Ga2AlAs3 (C2221)

This crystal was built from Ga2AlAs3 (I-4m2; itself made from GaAs by substitution) by rearranging the Al and Ga atoms into a pattern of space group C2221.

The geometry is from PBE (VASP, 450 eV cutoff) under symmetry constraints. Single-point runs followed with the hybrid PBE0@PBE (GPAW). Values from the machine-learned potential SevenNet-0 follow a separate relaxation.

Computing times, on virtual CPUs of a shared server
Method | k-points | One run
PBE (VASP) | 5×5×5 | not given
r2SCAN+D3(BJ) (GPAW) | 5×5×5 | 3.3 min on 2 CPUs
PBE0@PBE (GPAW) | 3×3×3 | 2.1 min on 2 CPUs
SevenNet-0 | n/a | under 1 s on 1 CPU
One run is the wall time to compute the 12-atom cell from scratch, at fixed geometry with those k-points, plus any analysis of its bands, orbitals and charges, which differs between methods.

data_Ga2AlAs3
_symmetry_space_group_name_H-M 'C2221'
_symmetry_Int_Tables_number 20
_cell_length_a 5.742
_cell_length_b 17.231
_cell_length_c 5.745
_cell_angle_alpha 90
_cell_angle_beta 90
_cell_angle_gamma 90
loop_
_atom_site_label
_atom_site_fract_x
_atom_site_fract_y
_atom_site_fract_z
Al1 0 0.5832 0.25
Ga1 0 0.0834 0.75
Ga2 0 0.25 0.25
As1 0.2492 0.6664 0.0007
As2 0.2513 0 0

Property | Method and value
Band gap (eV) | PBE gives 0.68, PBE0@PBE gives 1.99
Formation energy (eV/atom) | PBE gives −0.393, SevenNet-0 gives −0.405
Volume per atom (Å³) | PBE gives 23.68, SevenNet-0 gives 23.70
Bulk modulus (GPa) | SevenNet-0 gives 61
Harmonic-mean electron mass (m_e) | PBE gives 0.044
Harmonic-mean hole mass (m_e) | PBE gives 0.11

In PBE the gap is direct in this ordered cell; the valence edge is mainly As p; the conduction edge is mainly As s and Ga s.

The measured band gap is 1.853 eV at 293 K (Papatryfonos et al., 2021; on samples of about this composition whose sites are disordered), while PBE0@PBE gives 1.99 eV.

At 0 K, SevenNet-0 finds no imaginary vibration in a supercell of 48 atoms.